Orthorhombic Mg2TiB6 from first principles

Mg2TiB6 was derived from Mg2ScB6 (Cmmm; itself made from MgB2 by substitution) by replacing Sc by Ti.

We optimised the atoms and lattice with plane-wave PBEsol in VASP, keeping the symmetry. For comparison we relaxed it with the machine-learned potential SevenNet-l3i5.

Computing times, on virtual CPUs of a shared server
Method | k-points | One run
PBEsol (VASP) | 10×9×10 | 3 min on 1 CPU
SevenNet-l3i5 | n/a | 1.2 s on 1 CPU
One run is the wall time to compute the 9-atom cell from scratch, at fixed geometry with those k-points, plus any analysis of its bands, orbitals and charges, which differs between methods.

The density of states is a broadened average over interpolated bands, and can be 20% or more from the value at the Fermi level itself.

Property | PBEsol | SevenNet-l3i5
Formation energy (eV/atom) | −0.423 | −0.443
Volume per atom (Å³) | 9.02 | 9.05
Bulk modulus (GPa) | n/a | 192
Density of states at E_F (states/eV per atom) | 0.22 | n/a

It has no band gap in PBEsol, and the states at the Fermi level are mainly Ti d and B p.

At 0 K, SevenNet-l3i5 finds no imaginary vibration in a supercell of 36 atoms.

The crystal is orthorhombic (Cmmm). Its primitive cell in extended XYZ format, in Å:
9
Lattice="3.0541 0 0 0 0 3.3515 1.5271 -7.9268 0" pbc="T T T"
B 1.527 -3.536 1.676
B 3.054 -4.391 1.676
B 3.054 -0.863 1.676
B 1.527 -1.741 1.676
B 3.054 -6.186 1.676
B 1.527 -7.064 1.676
Mg 1.527 -5.305 0
Mg 3.054 -2.622 0
Ti 1.527 0 0